Relaxed structures: MoPt2Ag

One point defect at a time was put into MoPt2Ag: Ag-on-Mo antisite; Pt-on-Mo antisite; Ag vacancy. The perfect cell has 32 atoms. Its lattice was held, and the atoms relaxed.

MoPt2Ag (P4/mmm), relaxed in r2SCAN:
{"group": "P4/mmm", "cell": {"a": 2.798, "c": 8.006}, "sites": [["Ag", "1b", 0, 0, 0.5], ["Mo", "1a", 0, 0, 0], ["Pt", "2h", 0.5, 0.5, 0.2328]]}

A neutral Ag-on-Mo antisite in MoPt2Ag (P4/mmm), 32-atom cell, relaxed in r2SCAN:
{"group": "I4/mmm", "cell": {"a": 7.915, "c": 16.012}, "sites": [["Ag", "2a", 0, 0, 0], ["Ag", "4d", 0, 0.5, 0.25], ["Ag", "4e", 0, 0, 0.2493], ["Ag", "8f", 0.25, 0.25, 0.25], ["Mo", "2b", 0, 0, 0.5], ["Mo", "4c", 0, 0.5, 0], ["Mo", "8h", 0.2446, 0.2446, 0.5], ["Pt", "16n", 0, 0.2505, 0.1178], ["Pt", "16n", 0, 0.2505, 0.3836]]}

A neutral Ag-on-Mo antisite in MoPt2Ag (P4/mmm), 32-atom cell, relaxed in PBEsol:
{"group": "I4/mmm", "cell": {"a": 7.865, "c": 15.859}, "sites": [["Ag", "2a", 0, 0, 0], ["Ag", "4d", 0, 0.5, 0.25], ["Ag", "4e", 0, 0, 0.2494], ["Ag", "8f", 0.25, 0.25, 0.25], ["Mo", "2b", 0, 0, 0.5], ["Mo", "4c", 0, 0.5, 0], ["Mo", "8h", 0.2452, 0.2452, 0.5], ["Pt", "16n", 0, 0.2505, 0.3829], ["Pt", "16n", 0, 0.2506, 0.1186]]}

A neutral Pt-on-Mo antisite in MoPt2Ag (P4/mmm), 32-atom cell, relaxed in r2SCAN:
{"group": "I4/mmm", "cell": {"a": 7.915, "c": 16.012}, "sites": [["Ag", "4d", 0, 0.5, 0.25], ["Ag", "4e", 0, 0, 0.2499], ["Ag", "8f", 0.25, 0.25, 0.25], ["Mo", "2b", 0, 0, 0.5], ["Mo", "4c", 0, 0.5, 0], ["Mo", "8h", 0.2482, 0.2482, 0.5], ["Pt", "2a", 0, 0, 0], ["Pt", "16n", 0, 0.2502, 0.1174], ["Pt", "16n", 0, 0.2506, 0.384]]}

A neutral Pt-on-Mo antisite in MoPt2Ag (P4/mmm), 32-atom cell, relaxed in PBEsol:
{"group": "I4/mmm", "cell": {"a": 7.865, "c": 15.859}, "sites": [["Ag", "4d", 0, 0.5, 0.25], ["Ag", "4e", 0, 0, 0.2499], ["Ag", "8f", 0.25, 0.25, 0.25], ["Mo", "2b", 0, 0, 0.5], ["Mo", "4c", 0, 0.5, 0], ["Mo", "8h", 0.2483, 0.2483, 0.5], ["Pt", "2a", 0, 0, 0], ["Pt", "16n", 0, 0.2503, 0.1181], ["Pt", "16n", 0, 0.2505, 0.3832]]}

A neutral Ag vacancy in MoPt2Ag (P4/mmm), 32-atom cell, relaxed in r2SCAN:
{"group": "I4/mmm", "cell": {"a": 7.915, "c": 16.012}, "sites": [["Ag", "2b", 0, 0, 0.5], ["Ag", "4c", 0, 0.5, 0], ["Ag", "8h", 0.2374, 0.2374, 0], ["Mo", "4d", 0, 0.5, 0.25], ["Mo", "4e", 0, 0, 0.2494], ["Mo", "8f", 0.25, 0.25, 0.25], ["Pt", "16n", 0, 0.2494, 0.134], ["Pt", "16n", 0, 0.2501, 0.3671]]}

A neutral Ag vacancy in MoPt2Ag (P4/mmm), 32-atom cell, relaxed in PBEsol:
{"group": "I4/mmm", "cell": {"a": 7.865, "c": 15.859}, "sites": [["Ag", "2b", 0, 0, 0.5], ["Ag", "4c", 0, 0.5, 0], ["Ag", "8h", 0.2384, 0.2384, 0], ["Mo", "4d", 0, 0.5, 0.25], ["Mo", "4e", 0, 0, 0.2495], ["Mo", "8f", 0.25, 0.25, 0.25], ["Pt", "16n", 0, 0.2493, 0.1332], ["Pt", "16n", 0, 0.2502, 0.3679]]}
